Relaxed structures: CuInOS

In CuInOS, every In atom was replaced by Al, Sc or Y. Each began in the structure of CuInOS, and the atoms and the lattice relaxed within its symmetry.

CuAlOS (R3m), unstable to distortion according to a learned potential, relaxed in PBEsol (Quantum ESPRESSO):
{"group": "R3m", "cell": {"a": 3.155, "c": 17.052}, "sites": [["Al", "3a", 0, 0, 0.5141], ["Cu", "3a", 0, 0, 0.0055], ["O", "3a", 0, 0, 0.2257], ["S", "3a", 0, 0, 0.7547]]}

CuScOS (R3m), unstable to distortion according to a learned potential, relaxed in PBEsol (Quantum ESPRESSO):
{"group": "R3m", "cell": {"a": 3.665, "c": 14.847}, "sites": [["Cu", "3a", 0, 0, 0.937], ["O", "3a", 0, 0, 0.7949], ["S", "3a", 0, 0, 0.2997], ["Sc", "3a", 0, 0, 0.4685]]}

CuScOS (R3m), held on the lattice of CuInOS, relaxed in PBEsol (Quantum ESPRESSO):
{"group": "R3m", "cell": {"a": 3.509, "c": 16.444}, "sites": [["Cu", "3a", 0, 0, 0.974], ["O", "3a", 0, 0, 0.782], ["S", "3a", 0, 0, 0.2601], ["Sc", "3a", 0, 0, 0.4839]]}
